Relaxed structures: W2VSe4Te2

In W2VSe4Te2, every V atom was replaced by Ti, Nb, Sn or Ta. Each began in the structure of W2VSe4Te2, and the atoms and the lattice relaxed within its symmetry.

W2VSe4Te2 (P3m1), spin-polarized, unstable to distortion according to a learned potential, relaxed in rVV10 (VASP):
{"group": "P3m1", "cell": {"a": 3.432, "c": 20.814}, "sites": [["Se", "1a", 0, 0, 0.5902], ["Se", "1a", 0, 0, 0.7511], ["Se", "1b", "1/3", "2/3", 0.2762], ["Se", "1b", "1/3", "2/3", 0.4372], ["Te", "1b", "1/3", "2/3", 0.09], ["Te", "1b", "1/3", "2/3", 0.9134], ["V", "1a", 0, 0, 0.0016], ["W", "1a", 0, 0, 0.3567], ["W", "1b", "1/3", "2/3", 0.6706]]}

W2TiSe4Te2 (P3m1), unstable to distortion according to a learned potential, relaxed in rVV10 (VASP):
{"group": "P3m1", "cell": {"a": 3.453, "c": 20.919}, "sites": [["Se", "1a", 0, 0, 0.5895], ["Se", "1a", 0, 0, 0.749], ["Se", "1b", "1/3", "2/3", 0.2781], ["Se", "1b", "1/3", "2/3", 0.4376], ["Te", "1b", "1/3", "2/3", 0.0944], ["Te", "1b", "1/3", "2/3", 0.9095], ["Ti", "1a", 0, 0, 0.0018], ["W", "1a", 0, 0, 0.3578], ["W", "1b", "1/3", "2/3", 0.6693]]}

W2NbSe4Te2 (P3m1), unstable to distortion according to a learned potential, relaxed in rVV10 (VASP):
{"group": "P3m1", "cell": {"a": 3.442, "c": 21.159}, "sites": [["Nb", "1a", 0, 0, 0.0016], ["Se", "1a", 0, 0, 0.5889], ["Se", "1a", 0, 0, 0.7469], ["Se", "1b", "1/3", "2/3", 0.2804], ["Se", "1b", "1/3", "2/3", 0.4385], ["Te", "1b", "1/3", "2/3", 0.0964], ["Te", "1b", "1/3", "2/3", 0.9068], ["W", "1a", 0, 0, 0.3595], ["W", "1b", "1/3", "2/3", 0.6679]]}

W2SnSe4Te2 (P3m1), unstable to distortion according to a learned potential, relaxed in r2SCAN+rVV10 (our DFT code):
{"group": "P3m1", "cell": {"a": 3.318, "c": 22.61}, "sites": [["Se", "1a", 0, 0, 0.5841], ["Se", "1a", 0, 0, 0.7308], ["Se", "1b", "1/3", "2/3", 0.294], ["Se", "1b", "1/3", "2/3", 0.4408], ["Sn", "1a", 0, 0, 0.004], ["Te", "1b", "1/3", "2/3", 0.1238], ["Te", "1b", "1/3", "2/3", 0.8845], ["W", "1a", 0, 0, 0.3674], ["W", "1b", "1/3", "2/3", 0.6574]]}

W2SnSe4Te2 (P3m1), unstable to distortion according to a learned potential, relaxed in rVV10 (VASP):
{"group": "P3m1", "cell": {"a": 3.373, "c": 22.952}, "sites": [["Se", "1a", 0, 0, 0.5815], ["Se", "1a", 0, 0, 0.7293], ["Se", "1b", "1/3", "2/3", 0.2943], ["Se", "1b", "1/3", "2/3", 0.4421], ["Sn", "1a", 0, 0, 0.0054], ["Te", "1b", "1/3", "2/3", 0.1307], ["Te", "1b", "1/3", "2/3", 0.8802], ["W", "1a", 0, 0, 0.3682], ["W", "1b", "1/3", "2/3", 0.6554]]}

W2TaSe4Te2 (P3m1), unstable to distortion according to a learned potential, relaxed in rVV10 (VASP):
{"group": "P3m1", "cell": {"a": 3.437, "c": 21.173}, "sites": [["Se", "1a", 0, 0, 0.5889], ["Se", "1a", 0, 0, 0.747], ["Se", "1b", "1/3", "2/3", 0.2804], ["Se", "1b", "1/3", "2/3", 0.4385], ["Ta", "1a", 0, 0, 0.0016], ["Te", "1b", "1/3", "2/3", 0.0969], ["Te", "1b", "1/3", "2/3", 0.9063], ["W", "1a", 0, 0, 0.3595], ["W", "1b", "1/3", "2/3", 0.6679]]}

W2TaSe4Te2 (P3m1), held on the lattice of W2VSe4Te2, relaxed in r2SCAN+rVV10 (our DFT code):
{"group": "P3m1", "cell": {"a": 3.38, "c": 20.789}, "sites": [["Se", "1a", 0, 0, 0.5896], ["Se", "1a", 0, 0, 0.747], ["Se", "1b", "1/3", "2/3", 0.2816], ["Se", "1b", "1/3", "2/3", 0.4389], ["Ta", "1a", 0, 0, 0.0005], ["Te", "1b", "1/3", "2/3", 0.0952], ["Te", "1b", "1/3", "2/3", 0.9057], ["W", "1a", 0, 0, 0.3602], ["W", "1b", "1/3", "2/3", 0.6682]]}

W2TaSe4Te2 (P3m1), held on the lattice of W2VSe4Te2, relaxed in rVV10 (VASP):
{"group": "P3m1", "cell": {"a": 3.432, "c": 20.808}, "sites": [["Se", "1a", 0, 0, 0.5876], ["Se", "1a", 0, 0, 0.7483], ["Se", "1b", "1/3", "2/3", 0.279], ["Se", "1b", "1/3", "2/3", 0.4396], ["Ta", "1a", 0, 0, 0.0017], ["Te", "1b", "1/3", "2/3", 0.0986], ["Te", "1b", "1/3", "2/3", 0.9049], ["W", "1a", 0, 0, 0.3593], ["W", "1b", "1/3", "2/3", 0.6679]]}
